Relaxed structures: SrSnHf2O6

In SrSnHf2O6, every Hf atom was replaced by Ti or Zr. Each began in the structure of SrSnHf2O6, and the atoms and the lattice relaxed within its symmetry.

SrSnHf2O6 (R3), relaxed in PBEsol (VASP):
{"group": "R3", "cell": {"a": 5.514, "c": 17.354}, "sites": [["Hf", "3a", 0, 0, 0.3406], ["Hf", "3a", 0, 0, 0.6629], ["O", "9b", 0.0112, 0.6384, 0.931], ["O", "9b", 0.0441, 0.3409, 0.3952], ["Sn", "3a", 0, 0, 0.8817], ["Sr", "3a", 0, 0, 0.1363]]}

SrSnHf2O6 (R3), relaxed in SCAN (GPAW):
{"group": "R3", "cell": {"a": 5.504, "c": 17.752}, "sites": [["Hf", "3a", 0, 0, 0.3398], ["Hf", "3a", 0, 0, 0.6638], ["O", "9b", 0.0102, 0.6451, 0.9322], ["O", "9b", 0.0414, 0.3395, 0.3935], ["Sn", "3a", 0, 0, 0.8833], ["Sr", "3a", 0, 0, 0.1361]]}

SrSnHf2O6 (R3), relaxed in HSE06 (VASP):
{"group": "R3", "cell": {"a": 5.493, "c": 18.225}, "sites": [["Hf", "3a", 0, 0, 0.3347], ["Hf", "3a", 0, 0, 0.6621], ["O", "9b", 0.0042, 0.3739, 0.9419], ["O", "9b", 0.0268, 0.6854, 0.3984], ["Sn", "3a", 0, 0, 0.1132], ["Sr", "3a", 0, 0, 0.869]]}

SrSnTi2O6 (R3), relaxed in PBEsol (VASP):
{"group": "R3", "cell": {"a": 5.213, "c": 17.707}, "sites": [["O", "9b", 0.0057, 0.6315, 0.9341], ["O", "9b", 0.0508, 0.3373, 0.3909], ["Sn", "3a", 0, 0, 0.8859], ["Sr", "3a", 0, 0, 0.1356], ["Ti", "3a", 0, 0, 0.3399], ["Ti", "3a", 0, 0, 0.6636]]}

SrSnTi2O6 (R3), relaxed in HSE06 (VASP):
{"group": "R3", "cell": {"a": 5.185, "c": 18.697}, "sites": [["O", "9b", 0.0039, 0.6395, 0.9386], ["O", "9b", 0.0506, 0.335, 0.3875], ["Sn", "3a", 0, 0, 0.8908], ["Sr", "3a", 0, 0, 0.1281], ["Ti", "3a", 0, 0, 0.3366], ["Ti", "3a", 0, 0, 0.6662]]}

SrSnZr2O6 (R3), relaxed in SCAN (GPAW):
{"group": "R3", "cell": {"a": 5.549, "c": 17.611}, "sites": [["O", "9b", 0.0072, 0.3757, 0.9393], ["O", "9b", 0.0305, 0.6857, 0.4018], ["Sn", "3a", 0, 0, 0.1176], ["Sr", "3a", 0, 0, 0.8632], ["Zr", "3a", 0, 0, 0.3372], ["Zr", "3a", 0, 0, 0.6587]]}

SrSnTi2O6 (R3), held on the lattice of SrSnHf2O6, relaxed in r2SCAN (VASP):
{"group": "R3", "cell": {"a": 5.499, "c": 17.999}, "sites": [["O", "9b", 0.0014, 0.6393, 0.9379], ["O", "9b", 0.0586, 0.3341, 0.3883], ["Sn", "3a", 0, 0, 0.8914], ["Sr", "3a", 0, 0, 0.1264], ["Ti", "3a", 0, 0, 0.3402], ["Ti", "3a", 0, 0, 0.6632]]}

SrSnTi2O6 (R3), held on the lattice of SrSnHf2O6, relaxed in PBEsol (VASP):
{"group": "R3", "cell": {"a": 5.514, "c": 17.354}, "sites": [["O", "9b", 0.0365, 0.7021, 0.2684], ["O", "9b", 0.0587, 0.3337, 0.3909], ["Sn", "3a", 0, 0, 0.8887], ["Sr", "3a", 0, 0, 0.1298], ["Ti", "3a", 0, 0, 0.3442], ["Ti", "3a", 0, 0, 0.6594]]}

SrSnTi2O6 (R3), held on the lattice of SrSnHf2O6, relaxed in HSE06 (VASP):
{"group": "R3", "cell": {"a": 5.494, "c": 18.227}, "sites": [["O", "9b", 0.0019, 0.3971, 0.0548], ["O", "9b", 0.026, 0.6868, 0.2739], ["Sn", "3a", 0, 0, 0.8923], ["Sr", "3a", 0, 0, 0.1185], ["Ti", "3a", 0, 0, 0.3419], ["Ti", "3a", 0, 0, 0.6614]]}
